Orthorhombic TaTiVSi6 from first principles

This crystal was derived from HfTiVSi6 (Cm; itself made from TiSi2 by substitution) by replacing Hf by Ta.

Method
The geometry is from PBEsol (our DFT code, 420 eV cutoff) under symmetry constraints. Values from the hybrid HSE06 (our DFT code) follow a separate relaxation.

Computing times, on virtual CPUs of a shared AMD EPYC server
Method | k-points | One run
PBEsol (our DFT code) | 8×8×5 | 49 s on 1 CPU
r2SCAN (our DFT code) | 8×8×5 | 96 s on 1 CPU
HSE06 (our DFT code) | 8×8×5 | 2.9 min on 4 CPUs
PBEsol+DMFT (w2dynamics) | 8×8×8 | not given
One run is the wall time to compute the 9-atom cell from scratch, at fixed geometry with those k-points, plus any analysis of its bands, orbitals and charges, which differs between methods. DMFT's k-points and times are for primitive cells, which can have fewer atoms, and one run covers its bands and all the iterations of its loop.

The resistivity is only the part that phonons cause in a perfect, ordered crystal, by the Boltzmann equation with harmonic phonons and no thermal expansion. In tests, half of 74 compounds measured 1.1 to 2 times r2SCAN's value, or 1.2 to 2.1 times PBEsol's, in part from their defects. A quarter measured more, carbides often several times as much, and a few about a third less than was computed. Spin-orbit coupling is left out, and can matter with Ta: in tests with Ta, W, Re, Ir and Pt, leaving it out put the resistivity 4 to 36% low. The mean over directions is the inverse of the mean conductivity, and is near a polycrystal's value. HSE06 tends to make a metal's bands too wide and its moments too large, so a GGA is often nearer to measurement.

Structure
{"space_group": "Fmm2 (No. 42)", "abc_angstrom": [4.518, 8.034, 13.551], "angles": [90, 90, 90], "sites": [["Si", "8c", 0, 0.1668, 0.4994], ["Si", "8c", 0, 0.333, 0.3375], ["Si", "8c", 0, 0.1662, 0.1629], ["Ti", "4a", 0, 0, 0.3324], ["V", "4a", 0, 0, 0.9992], ["Ta", "4a", 0, 0, 0.6687]]}

Stability
At 0 K, PBEsol finds no imaginary vibration in a supercell of 576 atoms.

Properties
Property | PBEsol | HSE06
Formation energy (eV/atom) | −0.485 | −0.395
Volume per atom (Å³) | 13.66 | 13.71
Resistivity from phonons at 300 K (mean over directions), in μΩ cm | 22.2 | n/a
Bulk modulus (GPa) | 173 | n/a

It has no band gap in PBEsol, and the states at the Fermi level are mainly Si p, V d and Ti d. It has none in HSE06 either. Local-orbital vdW-DF in the program SIESTA disagrees on the formation energy, giving −0.159 eV/atom. N12 in the program VASP disagrees on the formation energy, giving −0.656 eV/atom. Dynamical mean-field theory (PBEsol+DMFT in w2dynamics; U = 3.7 eV and J = 0.57 eV on Ti d; U = 4.9 eV and J = 0.64 eV on V d) describes the paramagnet at 600 K. Such results depend on U and J. The paramagnet is a Fermi liquid. It has a mass enhancement of 1.1 and no large unscreened d moment.